Relaxed structures: Sc3In2N5

In Sc3In2N5, every In atom was replaced by Al, Ga or Y. Each began in the structure of Sc3In2N5, and the atoms and the lattice relaxed within its symmetry.

Sc3In2N5 (I4/mmm), relaxed in PW91 (SIESTA):
{"group": "I4/mmm", "cell": {"a": 3.255, "c": 23.077}, "sites": [["In", "4e", 0, 0, 0.1983], ["N", "2b", 0, 0, 0.5], ["N", "4e", 0, 0, 0.0952], ["N", "4e", 0, 0, 0.3023], ["Sc", "2a", 0, 0, 0], ["Sc", "4e", 0, 0, 0.403]]}

Sc3Y2N5 (I4/mmm), relaxed in PW91 (SIESTA):
{"group": "I4/mmm", "cell": {"a": 3.33, "c": 23.334}, "sites": [["N", "2b", 0, 0, 0.5], ["N", "4e", 0, 0, 0.094], ["N", "4e", 0, 0, 0.3056], ["Sc", "2a", 0, 0, 0], ["Sc", "4e", 0, 0, 0.4057], ["Y", "4e", 0, 0, 0.1955]]}
